Crystal record: Ba2ZnSeO6 (R-3m)

Ba2ZnSeO6 was modelled from Ba2ZnTeO6 (R-3m) by replacing Te by Se.

HSE06: hybrid DFT (VASP), gave the structure
r2SCAN: meta-GGA DFT (VASP), relaxed for itself
PET-MAD-S 1.6: machine-learned potential, relaxed for itself
TASK: meta-GGA DFT (VASP), at the HSE06 geometry

Computing times, on virtual CPUs of a shared Intel Xeon server
Method | k-points | One run
HSE06 (VASP) | 2×2×2 | 7.8 min on 12 CPUs
r2SCAN (VASP) | 5×5×5 | 4.6 min on 12 CPUs
TASK (VASP) | 5×5×5 | 5.5 min on 6 CPUs
mBJ (VASP) | 5×5×5 | 5.7 min on 4 CPUs
DD-r2SCANH (VASP) | 3×3×3 | 12 min on 16 CPUs
PET-MAD-S 1.6 | n/a | under 1 s on 1 CPU
One run is the wall time to compute the 20-atom cell from scratch, at fixed geometry with those k-points, plus any analysis of its bands, orbitals and charges, which differs between methods. One run of DD-r2SCANH (VASP) leaves out the run for its permittivity. Semilocal runs correct the energies, forces and stresses of HSE06 (VASP) for a coarse k-mesh, and a single run's time leaves them out.

TASK is a meta-GGA for band gaps, whose exchange depends strongly on the kinetic energy density, with LDA correlation. The HSE06 k-mesh is coarse, which can put its gap about 0.1 eV off.

Property | Method and value
Band gap (eV) | HSE06 gives 3.04, r2SCAN gives 1.65, TASK gives 2.47
Formation energy (eV/atom) | HSE06 gives −1.861, r2SCAN gives −2.022
Volume per atom (Å³) | HSE06 gives 13.18, r2SCAN gives 13.23, PET-MAD-S 1.6 gives 13.18
Bulk modulus (GPa) | PET-MAD-S 1.6 gives 117
Harmonic-mean electron mass (m_e) | r2SCAN gives 0.354

In HSE06 the valence edge is mainly O p; the conduction edge is mainly O p, Se s and Zn s. mBJ in the program VASP disagrees on the harmonic-mean electron mass, giving 0.488 m_e.

At 0 K, PET-MAD-S 1.6 finds no imaginary vibration in a supercell of 80 atoms.

data_Ba2ZnSeO6
_symmetry_space_group_name_H-M 'R-3m'
_symmetry_Int_Tables_number 166
_cell_length_a 5.704
_cell_length_b 5.704
_cell_length_c 28.066
_cell_angle_alpha 90
_cell_angle_beta 90
_cell_angle_gamma 120
loop_
_atom_site_label
_atom_site_fract_x
_atom_site_fract_y
_atom_site_fract_z
O1 0.0397 0.5199 0.1284
O2 0.1493 0.2986 0.0372
Zn1 0 0 0.4049
Se1 0 0 0
Se2 0 0 0.5
Ba1 0 0 0.1277
Ba2 0 0 0.2843